IrRhCu (P3m1)

This crystal was derived from RuRhCu (P3m1; itself made from Rh by substitution) by replacing Ru by Ir.

Structure relaxed by PBEsol in a DFT program. Relaxed separately: the machine-learned potential PET-MAD-S 1.6.

Computing times, on virtual CPUs of a shared Intel Xeon (Granite Rapids) server
Method | k-points | One run
PBEsol | 18×18×6 | 71 s on 1 CPU
r2SCAN | 18×18×6 | 60 s on 1 CPU
PET-MAD-S 1.6 | n/a | under 1 s on 1 CPU
One run is the wall time to compute the 3-atom cell from scratch, at fixed geometry with those k-points, plus any analysis of its bands, orbitals and charges, which differs between methods.

The plasma energy is the unscreened one, from the bands' slopes on the Fermi surface, which was sampled on a fine grid of its own, and not on the k-mesh. It is not the plasmon's energy, which is shifted by transitions between bands. Among metals that have been measured, Drude fits to optical data mostly come within 10% of such values for simple and noble metals. They are up to about 40% lower for transition metals and their compounds, and lower still for strongly correlated ones. The mean over directions is a root mean square. Spin-orbit coupling can matter with Ir: in tests on metals with 5d elements, it lowered the plasma energy by 5% typically and 17% at most. The product ρλ of resistivity and mean free path follows from the Fermi surface alone, which was sampled on a fine grid of its own, and not on the k-mesh. It assumes one mean free path λ for all electrons, and gives neither ρ nor λ by itself. The smaller it is, the less resistivity a thin film's or wire's surfaces add. As a guide to real films it is rough: among metals that have been measured, fits to resistivity against thickness match it for some, and are larger for most, at times tenfold. The mean over directions is a harmonic one. Spin-orbit coupling can matter with Ir: in tests on W and Pt, it raised ρλ by 10 to 25%. The resistivity is only the part that phonons cause in a perfect, ordered crystal, by the Boltzmann equation with harmonic phonons and no thermal expansion. In tests, half of 39 compounds measured 1.2 to 2 times PBEsol's, in part from their defects. A third measured more, carbides often several times as much, and a few somewhat less. Spin-orbit coupling is left out, and can matter with Ir: in tests with Ta, W, Re, Ir and Pt, leaving it out put the resistivity 4 to 36% low. The mean over directions is the inverse of the mean conductivity, and is near a polycrystal's value.

Method | Volume per atom (Å³) | Resistivity from phonons at 300 K (mean over directions), in μΩ cm | Drude plasma energy (mean over directions), in eV | Resistivity times mean free path, ρλ (mean over directions), in 10⁻¹⁶ Ω m²
PBEsol | 13.14 | 6.5 | 7.11 | 5.75
PET-MAD-S 1.6 | 13.36 | n/a | n/a | n/a

It has no band gap in PBEsol, and the states at the Fermi level are mainly Rh d and Ir d.

At 0 K, PBEsol finds no imaginary vibration in a supercell of 96 atoms.

The crystal is trigonal, P3m1 (No. 156), with a = 2.665 Å, c = 6.409 Å. Its sites are Cu 1a (0, 0, 0.999); Ir 1c (2/3, 1/3, 0.331); Rh 1b (1/3, 2/3, 0.670).